Relaxed structures: La2FeAlO6

In La2FeAlO6, one Fe atom in 4 was replaced by Mn or Cd. All runs used one cell of 40 atoms, in which the atoms and the lattice relaxed.

La2FeAlO6 (C2/m), spin-polarized, not the ground state, relaxed in HSE06:
{"group": "C2/m", "cell": {"a": 9.436, "b": 5.437, "c": 5.484, "beta": 125.37}, "sites": [["Al", "2b", 0, 0.5, 0], ["Fe", "2c", 0, 0, 0.5], ["La", "4i", 0.2495, 0, 0.2444], ["O", "4i", 0.2434, 0.5, 0.3116], ["O", "8j", 0.0366, 0.2556, 0.7937]]}

Mn substituting for Fe in La2FeAlO6 (C2/m), 1 in 4, spin-polarized, not the ground state, relaxed in HSE06:
{"group": "C2/m", "cell": {"a": 11.004, "b": 10.903, "c": 9.385, "beta": 125.48}, "sites": [["Al", "4e", 0.25, 0.25, 0], ["Al", "4i", 0.2492, 0, 0.5006], ["Fe", "2a", 0, 0, 0], ["Fe", "4h", 0, 0.2501, 0.5], ["La", "4i", 0.1283, 0.5, 0.751], ["La", "4i", 0.1292, 0, 0.753], ["La", "8j", 0.1275, 0.25, 0.2498], ["Mn", "2b", 0, 0.5, 0], ["O", "4i", 0.0897, 0.5, 0.2452], ["O", "4i", 0.0947, 0, 0.2575], ["O", "8j", 0.0932, 0.2516, 0.7554], ["O", "8j", 0.1455, 0.3786, 0.5324], ["O", "8j", 0.1465, 0.1272, 0.0364], ["O", "8j", 0.1485, 0.1221, 0.5392], ["O", "8j", 0.1499, 0.3705, 0.0387]]}

Mn substituting for Fe in La2FeAlO6 (C2/m), 1 in 4, spin-polarized, not the ground state, relaxed in PBEsol (doubtful):
{"group": "C2/m", "cell": {"a": 10.883, "b": 10.763, "c": 9.351, "beta": 125.57}, "sites": [["Al", "4e", 0.25, 0.25, 0], ["Al", "4i", 0.2488, 0, 0.4976], ["Fe", "2b", 0, 0.5, 0], ["Fe", "4h", 0, 0.2505, 0.5], ["La", "4i", 0.1253, 0.5, 0.7503], ["La", "4i", 0.1307, 0, 0.7498], ["La", "8j", 0.1252, 0.2538, 0.2495], ["Mn", "2a", 0, 0, 0], ["O", "4i", 0.0895, 0, 0.2445], ["O", "4i", 0.0953, 0.5, 0.2505], ["O", "8j", 0.1017, 0.2499, 0.7608], ["O", "8j", 0.1403, 0.1241, 0.0338], ["O", "8j", 0.1423, 0.3743, 0.0317], ["O", "8j", 0.1442, 0.1214, 0.529], ["O", "8j", 0.1465, 0.3788, 0.5337]]}

Mn substituting for Fe in La2FeAlO6 (C2/m), 1 in 4, spin-polarized, not the ground state, relaxed in r2SCAN:
{"group": "C2/m", "cell": {"a": 11.033, "b": 10.932, "c": 9.405, "beta": 125.54}, "sites": [["Al", "4e", 0.25, 0.25, 0], ["Al", "4i", 0.2494, 0.5, 0.5009], ["Fe", "2b", 0, 0.5, 0], ["Fe", "4h", 0, 0.25, 0.5], ["La", "4i", 0.1279, 0, 0.7508], ["La", "4i", 0.1285, 0.5, 0.7528], ["La", "8j", 0.1269, 0.25, 0.2497], ["Mn", "2a", 0, 0, 0], ["O", "4i", 0.0912, 0, 0.2459], ["O", "4i", 0.0962, 0.5, 0.2578], ["O", "8j", 0.0946, 0.2485, 0.7557], ["O", "8j", 0.1449, 0.1212, 0.5306], ["O", "8j", 0.1459, 0.3726, 0.0347], ["O", "8j", 0.1479, 0.3781, 0.5376], ["O", "8j", 0.1493, 0.1296, 0.0372]]}

Cd substituting for Fe in La2FeAlO6 (C2/m), 1 in 4, spin-polarized, not the ground state, relaxed in HSE06:
{"group": "C2/m", "cell": {"a": 11.035, "b": 10.907, "c": 9.561, "beta": 125.08}, "sites": [["Al", "4e", 0.25, 0.25, 0], ["Al", "4i", 0.2479, 0.5, 0.4945], ["Cd", "2a", 0, 0, 0], ["Fe", "2b", 0, 0.5, 0], ["Fe", "4h", 0, 0.2473, 0.5], ["La", "4i", 0.1245, 0.5, 0.744], ["La", "4i", 0.1269, 0, 0.7492], ["La", "8j", 0.1311, 0.2485, 0.2544], ["O", "4i", 0.0916, 0.5, 0.2588], ["O", "4i", 0.0983, 0, 0.2768], ["O", "8j", 0.0901, 0.2387, 0.7579], ["O", "8j", 0.1356, 0.3796, 0.0344], ["O", "8j", 0.1436, 0.3764, 0.5336], ["O", "8j", 0.1518, 0.1229, 0.5468], ["O", "8j", 0.1677, 0.136, 0.0555]]}

Cd substituting for Fe in La2FeAlO6 (C2/m), 1 in 4, spin-polarized, not the ground state, relaxed in PBEsol:
{"group": "C2/m", "cell": {"a": 11.015, "b": 10.861, "c": 9.537, "beta": 125.05}, "sites": [["Al", "4e", 0.25, 0.25, 0], ["Al", "4i", 0.2482, 0.5, 0.4952], ["Cd", "2a", 0, 0, 0], ["Fe", "2b", 0, 0.5, 0], ["Fe", "4h", 0, 0.247, 0.5], ["La", "4i", 0.1233, 0.5, 0.7433], ["La", "4i", 0.1281, 0, 0.75], ["La", "8j", 0.131, 0.249, 0.2542], ["O", "4i", 0.0924, 0.5, 0.2598], ["O", "4i", 0.0966, 0, 0.2761], ["O", "8j", 0.0897, 0.2376, 0.7585], ["O", "8j", 0.1361, 0.3787, 0.0336], ["O", "8j", 0.1438, 0.3763, 0.534], ["O", "8j", 0.1519, 0.1231, 0.5469], ["O", "8j", 0.1691, 0.1353, 0.059]]}

Cd substituting for Fe in La2FeAlO6 (C2/m), 1 in 4, spin-polarized, not the ground state, relaxed in r2SCAN:
{"group": "C2/m", "cell": {"a": 11.062, "b": 10.93, "c": 9.577, "beta": 125.13}, "sites": [["Al", "4e", 0.25, 0.25, 0], ["Al", "4i", 0.248, 0.5, 0.4947], ["Cd", "2a", 0, 0, 0], ["Fe", "2b", 0, 0.5, 0], ["Fe", "4h", 0, 0.2475, 0.5], ["La", "4i", 0.1239, 0.5, 0.7443], ["La", "4i", 0.1264, 0, 0.749], ["La", "8j", 0.1305, 0.2487, 0.2541], ["O", "4i", 0.0932, 0.5, 0.2591], ["O", "4i", 0.099, 0, 0.2767], ["O", "8j", 0.0914, 0.2392, 0.7582], ["O", "8j", 0.1355, 0.379, 0.0324], ["O", "8j", 0.1433, 0.3767, 0.5321], ["O", "8j", 0.1512, 0.1228, 0.5453], ["O", "8j", 0.1666, 0.1359, 0.0539]]}
